Relaxed structures: In3Al2P5

One point defect at a time was put into In3Al2P5: Al vacancy; In-on-Al antisite. The perfect cell has 30 atoms. Its lattice was held, and the atoms relaxed.

In3Al2P5 (Imm2), relaxed in PBE (VASP):
{"group": "Imm2", "cell": {"a": 4.076, "b": 20.441, "c": 5.761}, "sites": [["Al", "4d", 0, 0.2964, 0.9962], ["In", "2b", 0, 0.5, 0.0026], ["In", "4d", 0, 0.1066, 0.0002], ["P", "2a", 0, 0, 0.7661], ["P", "4d", 0, 0.207, 0.7264], ["P", "4d", 0, 0.3932, 0.7675]]}

A neutral Al vacancy in In3Al2P5 (Imm2), 30-atom cell, spin-polarized, relaxed in PBE (VASP):
29
Lattice="-4.0757 0 -5.7613 -8.1515 0 5.7613 2.0379 10.2207 2.8806" pbc="T T T"
P -4.078 2.466 -4.562
In -6.051 2.192 -2.948
In -2.125 2.225 -2.888
Al -2.064 6.01 -2.829
P -6.115 0.011 -1.56
P -2.048 8.066 -1.567
P -6.121 4.202 -1.309
P -2.067 4.208 -1.271
In -8.148 0.02 0.006
In -0.024 0.137 0.04
Al -4.082 4.149 -0.005
In -4.075 8.035 -0.003
In -0.013 7.95 0.017
Al -8.122 4.14 0.052
P -4.07 2.164 1.332
P 0 10.21 1.315
P -8.158 2.173 1.39
P -0.014 5.89 1.579
P -8.154 5.971 1.61
P -4.078 5.977 1.569
In -6.1 2.162 2.912
Al -2.04 6.024 2.898
Al -6.108 6.056 2.918
In -2.037 10.207 2.852
P -6.114 8.04 4.232
P -2.046 8.025 4.216
P -5.968 4.216 4.418
In -4.088 8.016 5.793
P -4.087 10.206 7.137

A neutral In-on-Al antisite in In3Al2P5 (Imm2), 30-atom cell, relaxed in PBE (VASP):
30
Lattice="-4.0757 0 -5.7613 -8.1515 0 5.7613 2.0379 10.2207 2.8806" pbc="T T T"
P -4.093 2.055 -4.348
In -6.139 2.158 -2.852
Al -2.044 6.083 -2.866
P -2.025 0.005 -1.517
P -2.025 8.026 -1.523
P -2.158 4.227 -1.395
P -6.117 4.236 -1.313
Al -8.123 4.165 0.021
Al -4.103 4.167 0.013
In -0.002 4.16 0.002
In -4.074 8.052 -0.008
P -8.15 2.185 1.34
P -4.059 2.18 1.318
P -4.088 10.207 1.37
P -8.151 5.989 1.58
P -4.063 6.002 1.556
P -0.015 6.116 1.645
In -6.091 2.155 2.849
In -10.187 2.148 2.876
Al -6.091 6.076 2.875
Al -2.055 6.087 2.923
In -10.184 10.175 2.869
In -6.121 10.214 2.883
In -2.034 10.218 2.86
P -6.112 0.004 4.235
P -6.113 8.031 4.228
P -2.051 8.056 4.241
P -5.991 4.227 4.369
In -4.082 8.048 5.776
In -8.147 8.08 5.762
